Computed properties of Pt2RhAuZn2 (I4/mmm)

Pt2RhAuZn2 was derived from Pt3AuZn2 (P4/mmm) by replacing 33.3% of the Pt by Rh in an ordered pattern.

Method
r2SCAN: meta-GGA DFT, gave the structure
HISS: hybrid DFT, relaxed for itself
PBEsol: plane-wave DFT, relaxed for itself
PET-OMAD-S: machine-learned potential, relaxed for itself

Computing times, on virtual CPUs of a shared AMD EPYC server
Method | k-points | One run
r2SCAN | 8×8×8 | 1.8 min on 1 CPU
PBEsol | 8×8×8 | 75 s on 1 CPU
r2SCAN+SOC | 8×8×8 | 69 s on 4 CPUs
HISS | 8×8×8 | 54 s on 16 CPUs
PET-OMAD-S | n/a | under 1 s on 1 CPU
One run is the wall time to compute the 12-atom cell from scratch, at fixed geometry with those k-points, plus any analysis of its bands, orbitals and charges, which differs between methods.

HISS tends to make a metal's bands too wide and its moments too large, so a GGA is often nearer to measurement. HISS is a doubly range-separated hybrid on PBE, with exact exchange only at middle range. The density of states is a broadened average over interpolated bands, and can be 20% or more from the value at the Fermi level itself.

Structure
Tetragonal, I4/mmm (No. 139), with a = 4.086 Å, c = 21.021 Å
Zn 8g (0, 1/2, 0.0805)
Pt 2a (0, 0, 0), 2b (0, 0, 1/2), 4e (0, 0, 0.3439)
Rh 4e (0, 0, 0.1558)
Au 4d (0, 1/2, 1/4)

Properties
Property | r2SCAN | HISS | PBEsol | PET-OMAD-S
Formation energy (eV/atom) | −0.340 | n/a | −0.294 | −0.302
Volume per atom (Å³) | 14.63 | 14.55 | 14.38 | 14.32
Bulk modulus (GPa) | n/a | n/a | 208 | 195
Density of states within 0.4 eV of E_F (states/eV per atom) | 0.61 | 0.31 | 0.70 | n/a
Shear modulus (GPa) | n/a | n/a | 48 | 52
Debye temperature from elasticity (K) | n/a | n/a | 241 | 250

It has no band gap in r2SCAN, and the states at the Fermi level are mainly Rh d and Pt d. It has none in HISS either.

Stability
At 0 K, r2SCAN finds no imaginary vibration at the zone centre.